Relaxed structures from a DFT study of Cl on O's site in ZnO (P63mc)

They can include metastable forms and reference structures, such as a clean host or a free molecule. Learned potentials proposed many of the starting structures, and made any amorphous part.

A periodic cell (ClO35Zn36, charge +1), relaxed in r2SCAN:
72
Lattice="9.7064 0 0 4.8532 8.406 0 0 0 10.4233" pbc="T T T"
Cl 9.703 1.864 1.943
O 3.255 1.874 1.963
O 6.444 1.873 1.962
O 4.852 4.669 1.967
O 8.066 4.685 1.962
O 11.341 4.684 1.963
O 6.474 7.443 1.962
O 12.933 7.445 1.963
O 9.704 7.47 1.974
Zn 4.848 0.929 2.598
Zn 3.244 3.74 2.599
Zn 6.455 3.736 2.6
Zn 4.847 6.523 2.601
Zn 8.087 6.535 2.6
Zn 11.317 6.535 2.599
Zn 1.905 0.759 2.756
Zn 7.786 0.758 2.761
Zn 9.7 4.068 2.755
O 4.857 0.935 4.568
O 3.239 3.74 4.569
O 6.476 3.737 4.569
O 4.855 6.542 4.57
O 8.093 6.542 4.57
O 11.327 6.543 4.569
O 1.641 0.924 4.656
O 8.073 0.926 4.657
O 9.71 3.763 4.657
Zn 3.275 1.897 5.242
Zn 6.441 1.896 5.245
Zn 9.713 1.873 5.227
Zn 4.859 4.674 5.203
Zn 8.053 4.691 5.247
Zn 11.368 4.692 5.244
Zn 6.47 7.433 5.247
Zn 12.95 7.435 5.247
Zn 9.712 7.476 5.21
O 3.257 1.882 7.196
O 6.45 1.877 7.198
O 9.711 1.871 7.215
O 4.853 4.67 7.173
O 8.065 4.68 7.201
O 11.349 4.682 7.197
O 6.468 7.447 7.201
O 12.94 7.449 7.201
O 9.704 7.471 7.179
Zn 1.658 0.913 7.747
Zn 9.709 3.782 7.747
Zn 4.85 0.921 7.83
Zn 8.056 0.915 7.75
Zn 3.249 3.742 7.83
Zn 6.454 3.738 7.829
Zn 4.848 6.522 7.83
Zn 8.095 6.541 7.832
Zn 11.312 6.542 7.831
O 1.67 0.921 9.734
O 8.074 0.925 9.737
O 9.721 3.788 9.733
O 4.867 0.937 9.798
O 3.245 3.742 9.8
O 6.484 3.743 9.799
O 4.865 6.546 9.8
O 8.103 6.547 9.798
O 11.333 6.55 9.799
Zn 9.73 1.882 9.969
Zn 3.255 1.878 10.405
Zn 6.485 1.877 10.403
Zn 4.866 4.677 10.417
Zn 8.102 4.681 10.403
Zn 11.342 4.683 10.405
Zn 6.486 7.478 10.403
Zn 9.718 7.479 10.415
Zn 12.956 7.481 10.405

A periodic cell (ClO69Zn70, charge +1), relaxed in r2SCAN:
140
Lattice="9.7064 5.604 -5.2116 3.2355 11.208 5.2116 11.3242 -2.802 5.2116" pbc="T T T"
Cl 9.705 7.471 -3.263
O 8.059 4.617 -3.247
O 11.342 4.618 -3.238
Zn 6.436 3.674 -2.608
Zn 9.702 3.723 -2.597
Zn 7.766 6.352 -2.469
Zn 11.641 6.353 -2.469
O 1.657 0.911 -0.685
O 6.47 3.739 -0.634
O 9.702 3.748 -0.626
O 12.934 3.74 -0.633
O 16.165 3.734 -0.636
O 8.067 6.525 -0.573
O 11.348 6.527 -0.573
O 14.564 6.545 -0.633
O 12.94 9.338 -0.625
O 9.709 9.366 -0.573
O 11.334 12.14 -0.633
Zn 3.244 1.866 -0.007
Zn 6.477 1.871 0
Zn 9.702 1.875 -0.008
Zn 12.955 1.871 -0.004
Zn 8.084 4.638 0.048
Zn 11.32 4.641 0.045
Zn 4.855 4.67 0.002
Zn 14.553 4.676 -0.012
Zn 17.782 4.664 -0.021
Zn 6.442 7.483 0.047
Zn 9.709 7.473 -0.002
Zn 12.972 7.489 0.039
Zn 16.185 7.47 0.007
Zn 8.061 10.284 0.045
Zn 11.355 10.29 0.039
Zn 14.558 10.271 0.024
Zn 12.946 13.081 0.007
O 4.845 -0.935 1.979
O 3.294 1.87 1.975
O 6.501 1.884 1.974
O 9.698 1.889 1.966
O 12.967 1.884 1.97
O 16.182 1.87 1.979
O 1.65 4.719 1.974
O 4.849 4.667 1.976
O 8.079 4.67 2.006
O 11.312 4.667 2.005
O 14.529 4.685 1.963
O 17.734 4.671 1.965
O 6.466 7.463 2.006
O 9.703 7.471 1.969
O 12.94 7.477 2.002
O 16.176 7.475 1.985
O 19.378 7.512 1.973
O 8.08 10.265 2.004
O 11.328 10.27 2.002
O 14.546 10.266 1.998
O 17.764 10.282 1.979
O 9.704 13.042 1.963
O 16.17 13.043 1.98
O 12.944 13.073 1.985
Zn 11.329 0.987 2.532
Zn 4.925 0.929 2.602
Zn 8.101 0.936 2.605
Zn 14.567 0.938 2.613
Zn 3.242 3.738 2.614
Zn 6.458 3.741 2.626
Zn 9.694 3.742 2.629
Zn 12.936 3.744 2.616
Zn 16.106 3.735 2.604
Zn 4.852 6.522 2.625
Zn 8.092 6.539 2.614
Zn 11.319 6.542 2.608
Zn 14.56 6.542 2.608
Zn 17.782 6.539 2.614
Zn 6.471 9.325 2.629
Zn 9.707 9.334 2.608
Zn 12.938 9.338 2.64
Zn 16.162 9.34 2.625
Zn 19.378 9.391 2.605
Zn 8.092 12.133 2.616
Zn 11.328 12.141 2.608
Zn 14.552 12.127 2.625
Zn 17.796 12.141 2.608
Zn 16.205 14.886 2.605
Zn 21.03 6.905 2.743
O 9.67 -1.89 4.523
O 11.325 0.979 4.526
O 8.095 0.928 4.585
O 14.556 0.931 4.591
O 6.46 3.732 4.597
O 9.698 3.739 4.6
O 12.947 3.743 4.591
O 16.18 3.732 4.578
O 4.846 6.529 4.597
O 8.088 6.537 4.588
O 11.322 6.536 4.584
O 14.567 6.535 4.58
O 17.803 6.527 4.586
O 3.234 9.346 4.585
O 6.47 9.33 4.6
O 9.704 9.338 4.584
O 12.947 9.343 4.617
O 16.179 9.342 4.608
O 19.413 9.331 4.579
O 8.096 12.142 4.591
O 11.325 12.149 4.58
O 14.562 12.141 4.608
O 17.802 12.146 4.584
O 21.023 12.131 4.576
Zn 11.327 -0.932 4.763
Zn 9.703 1.872 5.203
Zn 12.946 1.876 5.204
Zn 8.075 4.673 5.213
Zn 11.32 4.67 5.209
Zn 14.567 4.673 5.211
Zn 6.468 7.457 5.213
Zn 9.704 7.47 5.208
Zn 12.946 7.46 5.198
Zn 16.181 7.465 5.204
Zn 4.855 10.268 5.203
Zn 8.087 10.27 5.208
Zn 11.316 10.283 5.198
Zn 14.563 10.275 5.236
Zn 17.806 10.284 5.208
Zn 21.034 10.264 5.199
Zn 19.417 13.078 5.21
Zn 22.637 13.067 5.19
O 11.32 4.663 7.191
O 14.591 4.688 7.186
O 12.942 7.446 7.176
O 9.703 7.469 7.188
O 16.191 7.455 7.178
O 11.301 10.287 7.176
O 14.56 10.275 7.238
O 17.821 10.288 7.181
Zn 12.893 9.312 7.739
Zn 16.225 9.318 7.744
Zn 12.975 3.8 7.814
Zn 11.316 6.533 7.808
Zn 14.569 6.547 7.816
Zn 9.699 9.333 7.808

A periodic cell (ClO35Zn36, charge +1), relaxed in HSE06:
72
Lattice="9.7064 0 0 4.8532 8.406 0 0 0 10.4233" pbc="T T T"
Zn 4.863 4.676 0.004
Zn 9.715 7.478 0
Cl 9.706 1.867 1.933
O 3.259 1.872 1.966
O 6.449 1.872 1.967
O 4.853 4.669 1.98
O 8.075 4.686 1.965
O 11.34 4.687 1.966
O 12.935 7.449 1.966
O 6.479 7.45 1.965
O 9.706 7.471 1.987
Zn 4.853 0.933 2.599
Zn 3.242 3.739 2.603
Zn 6.464 3.739 2.603
Zn 4.853 6.529 2.603
Zn 8.087 6.536 2.6
Zn 11.324 6.536 2.599
Zn 1.898 0.771 2.75
Zn 9.707 4.058 2.749
Zn 7.806 0.77 2.752
O 1.642 0.925 4.65
O 4.857 0.932 4.571
O 3.241 3.74 4.574
O 6.472 3.74 4.575
O 4.856 6.538 4.575
O 8.095 6.542 4.571
O 11.324 6.544 4.571
O 8.072 0.925 4.65
O 9.71 3.762 4.65
Zn 3.273 1.895 5.235
Zn 6.442 1.895 5.237
Zn 9.711 1.871 5.219
Zn 4.856 4.673 5.211
Zn 8.056 4.69 5.236
Zn 11.365 4.691 5.235
Zn 6.471 7.435 5.236
Zn 12.95 7.435 5.237
Zn 9.709 7.475 5.218
O 3.262 1.883 7.191
O 6.451 1.884 7.192
O 9.709 1.869 7.213
O 4.856 4.671 7.185
O 8.068 4.684 7.191
O 11.35 4.686 7.191
O 6.473 7.446 7.191
O 12.946 7.447 7.192
O 9.708 7.473 7.19
Zn 1.661 0.911 7.738
Zn 8.05 0.912 7.741
Zn 9.708 3.784 7.739
Zn 4.856 0.925 7.837
Zn 3.248 3.743 7.835
Zn 6.462 3.743 7.836
Zn 4.855 6.526 7.836
Zn 8.097 6.542 7.837
Zn 11.319 6.545 7.837
O 1.657 0.92 9.727
O 8.068 0.922 9.728
O 9.714 3.778 9.727
O 4.862 0.935 9.809
O 3.243 3.74 9.809
O 6.479 3.739 9.81
O 4.86 6.544 9.81
O 8.1 6.545 9.808
O 11.329 6.546 9.808
Zn 9.717 1.875 9.961
Zn 3.244 1.872 10.402
Zn 6.483 1.871 10.403
Zn 8.098 4.675 10.401
Zn 11.332 4.677 10.402
Zn 6.479 7.479 10.401
Zn 12.95 7.481 10.402

A periodic cell (ClO35Zn36, net moment 1 μB), relaxed in HSE06:
72
Lattice="9.7064 0 0 4.8532 8.406 0 0 0 10.4233" pbc="T T T"
Zn 4.859 4.674 0.002
Cl 9.708 1.869 1.938
O 3.261 1.876 1.964
O 6.449 1.876 1.964
O 4.855 4.671 1.975
O 8.073 4.688 1.963
O 11.345 4.687 1.964
O 6.479 7.449 1.963
O 12.939 7.448 1.964
O 9.709 7.473 1.979
Zn 4.854 0.932 2.601
Zn 3.247 3.742 2.604
Zn 6.462 3.742 2.604
Zn 4.854 6.526 2.604
Zn 8.091 6.538 2.6
Zn 11.324 6.538 2.601
Zn 1.916 0.762 2.756
Zn 7.79 0.76 2.758
Zn 9.707 4.08 2.755
O 4.859 0.936 4.572
O 3.241 3.74 4.574
O 6.475 3.741 4.574
O 4.858 6.541 4.575
O 8.095 6.543 4.572
O 11.328 6.544 4.572
O 1.641 0.927 4.652
O 8.075 0.927 4.652
O 9.711 3.76 4.652
Zn 3.275 1.896 5.238
Zn 6.444 1.897 5.239
Zn 9.712 1.873 5.229
Zn 4.859 4.675 5.212
Zn 8.058 4.692 5.238
Zn 11.367 4.692 5.238
Zn 6.473 7.437 5.239
Zn 12.952 7.437 5.24
Zn 9.713 7.477 5.214
O 3.259 1.883 7.195
O 6.452 1.883 7.195
O 9.709 1.87 7.218
O 4.855 4.672 7.184
O 8.068 4.683 7.195
O 11.349 4.683 7.195
O 6.473 7.448 7.196
O 12.945 7.449 7.196
O 9.709 7.474 7.186
Zn 1.658 0.912 7.741
Zn 8.052 0.913 7.743
Zn 9.707 3.781 7.739
Zn 4.854 0.925 7.831
Zn 3.248 3.743 7.832
Zn 6.461 3.743 7.832
Zn 4.854 6.526 7.832
Zn 8.098 6.543 7.831
Zn 11.317 6.543 7.831
O 1.656 0.918 9.731
O 8.062 0.919 9.732
O 9.711 3.777 9.729
O 4.858 0.932 9.802
O 3.239 3.738 9.805
O 6.476 3.738 9.805
O 4.857 6.542 9.805
O 8.098 6.542 9.801
O 11.325 6.542 9.802
Zn 9.713 1.872 9.955
Zn 3.244 1.871 10.403
Zn 6.474 1.871 10.403
Zn 8.094 4.675 10.401
Zn 11.33 4.675 10.402
Zn 6.479 7.473 10.401
Zn 9.712 7.475 10.42
Zn 12.946 7.474 10.402

A periodic cell (ClO35Zn36, charge +1), relaxed in DD-RSH-CAM:
72
Lattice="9.7064 0 0 4.8532 8.406 0 0 0 10.4233" pbc="T T T"
Zn 4.862 4.676 0.005
Zn 9.714 7.477 0.001
Cl 9.706 1.867 1.927
O 3.26 1.868 1.969
O 6.449 1.869 1.971
O 4.853 4.669 1.984
O 8.079 4.689 1.969
O 11.337 4.69 1.969
O 6.484 7.453 1.969
O 9.706 7.471 1.993
O 12.932 7.451 1.97
Zn 4.853 0.936 2.598
Zn 3.241 3.739 2.602
Zn 6.466 3.74 2.602
Zn 4.854 6.531 2.601
Zn 8.085 6.535 2.598
Zn 11.327 6.535 2.598
Zn 1.9 0.772 2.751
Zn 7.807 0.771 2.753
Zn 9.708 4.059 2.751
O 4.857 0.932 4.571
O 3.241 3.74 4.576
O 6.471 3.74 4.577
O 4.857 6.538 4.576
O 8.095 6.542 4.571
O 11.324 6.544 4.571
O 1.644 0.924 4.651
O 8.069 0.923 4.651
O 9.711 3.764 4.652
Zn 3.272 1.894 5.234
Zn 6.443 1.895 5.236
Zn 9.71 1.871 5.222
Zn 4.856 4.673 5.211
Zn 8.056 4.689 5.234
Zn 11.365 4.69 5.234
Zn 6.47 7.436 5.235
Zn 12.95 7.435 5.236
Zn 9.709 7.475 5.219
O 3.263 1.882 7.189
O 6.45 1.885 7.191
O 9.708 1.869 7.22
O 4.856 4.671 7.187
O 8.068 4.685 7.189
O 11.35 4.687 7.19
O 6.474 7.446 7.189
O 12.946 7.446 7.19
O 9.708 7.473 7.193
Zn 1.663 0.91 7.736
Zn 8.048 0.91 7.738
Zn 9.708 3.786 7.736
Zn 4.857 0.927 7.838
Zn 3.248 3.743 7.834
Zn 6.463 3.744 7.836
Zn 4.856 6.527 7.836
Zn 8.096 6.542 7.838
Zn 11.321 6.545 7.838
O 1.655 0.921 9.722
O 8.067 0.922 9.723
O 9.713 3.776 9.722
O 4.861 0.934 9.811
O 3.243 3.74 9.811
O 6.478 3.739 9.812
O 4.859 6.544 9.811
O 8.101 6.545 9.811
O 11.328 6.545 9.811
Zn 9.715 1.874 9.943
Zn 3.242 1.87 10.401
Zn 6.482 1.87 10.402
Zn 8.098 4.674 10.4
Zn 11.33 4.675 10.401
Zn 6.479 7.479 10.4
Zn 12.949 7.481 10.402

A periodic cell (ClO35Zn36, net moment 1 μB), relaxed in DD-RSH-CAM:
72
Lattice="9.7064 0 0 4.8532 8.406 0 0 0 10.4233" pbc="T T T"
Zn 4.858 4.673 0.002
Cl 9.709 1.869 1.933
O 3.262 1.873 1.968
O 6.45 1.873 1.968
O 4.856 4.672 1.977
O 8.078 4.69 1.967
O 11.342 4.691 1.968
O 6.484 7.452 1.967
O 9.71 7.474 1.983
O 12.936 7.45 1.968
Zn 4.855 0.935 2.599
Zn 3.247 3.742 2.602
Zn 6.464 3.742 2.602
Zn 4.856 6.528 2.602
Zn 8.091 6.538 2.598
Zn 11.326 6.539 2.599
Zn 1.919 0.762 2.759
Zn 7.789 0.76 2.76
Zn 9.709 4.083 2.758
O 4.858 0.936 4.572
O 3.241 3.74 4.576
O 6.474 3.74 4.576
O 4.857 6.54 4.576
O 8.093 6.542 4.572
O 11.327 6.542 4.572
O 1.641 0.925 4.654
O 8.073 0.925 4.654
O 9.711 3.762 4.653
Zn 3.273 1.895 5.238
Zn 6.444 1.895 5.239
Zn 9.711 1.872 5.233
Zn 4.858 4.674 5.21
Zn 8.057 4.691 5.238
Zn 11.365 4.691 5.238
Zn 6.472 7.436 5.239
Zn 12.951 7.436 5.24
Zn 9.711 7.476 5.213
O 3.26 1.883 7.195
O 6.453 1.883 7.195
O 9.71 1.871 7.225
O 4.856 4.672 7.185
O 8.07 4.685 7.194
O 11.35 4.684 7.195
O 6.474 7.449 7.195
O 12.945 7.449 7.196
O 9.71 7.474 7.188
Zn 1.661 0.912 7.739
Zn 8.052 0.913 7.741
Zn 9.709 3.784 7.737
Zn 4.856 0.927 7.831
Zn 3.249 3.744 7.83
Zn 6.462 3.743 7.83
Zn 4.856 6.527 7.83
Zn 8.098 6.543 7.831
Zn 11.319 6.543 7.831
O 1.654 0.918 9.727
O 8.061 0.918 9.728
O 9.71 3.775 9.725
O 4.857 0.931 9.802
O 3.238 3.737 9.805
O 6.476 3.737 9.805
O 4.857 6.541 9.805
O 8.097 6.542 9.802
O 11.324 6.542 9.803
Zn 9.711 1.871 9.936
Zn 3.243 1.869 10.402
Zn 6.473 1.87 10.402
Zn 8.093 4.675 10.401
Zn 11.329 4.675 10.402
Zn 6.478 7.473 10.401
Zn 9.711 7.475 10.42
Zn 12.944 7.473 10.402
